Trigonal Pt2Tl3 from first principles

Pt2Tl3 was modelled from Pt2In3 (P-3m1) by replacing In by Tl.

How was it computed?
We optimised the atoms and lattice with plane-wave r2SCAN in our DFT code, keeping the symmetry. For comparison we relaxed it with the hybrid HSE06 (our DFT code) and PBEsol (our DFT code).

Computing times, on virtual CPUs of a shared AMD EPYC server
Method | k-points | One run
r2SCAN (our DFT code) | 9×9×6 | 37 s on 1 CPU
PBEsol (our DFT code) | 9×9×6 | 25 s on 1 CPU
r2SCAN+SOC (our DFT code) | 9×9×6 | 74 s on 1 CPU
HSE06 (our DFT code) | 7×7×5 | 29 s on 4 CPUs
HSE12s (our DFT code) | 7×7×5 | 34 s on 4 CPUs
RPA@r2SCAN (VASP) | n/a | not given
One run is the wall time to compute the 5-atom cell from scratch, at fixed geometry with those k-points, plus any analysis of its bands, orbitals and charges, which differs between methods. The RPA's time for a cell covers about twenty starts of its program, on the primitive cell and several k-meshes, which count as one run.

HSE06 tends to make a metal's bands too wide and its moments too large, so a GGA is often nearer to measurement. The density of states is a broadened average over interpolated bands, and can be 20% or more from the value at the Fermi level itself.

Where are the atoms?
The crystal is trigonal (P-3m1). Its primitive cell in fractional coordinates:
a, b, c = 4.794, 4.794, 5.608 Å; α, β, γ = 90°, 90°, 120°
Tl 0 0 0
Tl 0.3333 0.6667 0.6455
Tl 0.6667 0.3333 0.3545
Pt 0.3333 0.6667 0.1493
Pt 0.6667 0.3333 0.8507

What does the calculation predict?
Property | r2SCAN | HSE06 | PBEsol
Formation energy (eV/atom) | −0.067 | −0.155 | −0.029
Volume per atom (Å³) | 22.33 | 22.15 | 21.71
Bulk modulus (GPa) | 88 | 88 | 98
Density of states at E_F (states/eV per atom) | 0.21 | 0.19 | 0.22
Shear modulus (GPa) | 18 | 17 | 22
Debye temperature from elasticity (K) | 133 | 128 | 145

It has no band gap in r2SCAN, and the states at the Fermi level are mainly Tl p and Pt d. It has none in HSE06 or HSE12s either. VdW-DF2 in the program VASP has no result, as it relaxes the crystal to another structure.

What is known of its stability?
At 0 K, PBEsol finds no imaginary vibration at the zone centre. The RPA's numerical error is about 5 meV per atom in a crystal with a clear gap and 15 in one without, or at times three times that, so it doesn't resolve smaller differences. In RPA@r2SCAN (VASP), at the r2SCAN geometry, this crystal's formation energy from the elements is −0.045 eV/atom.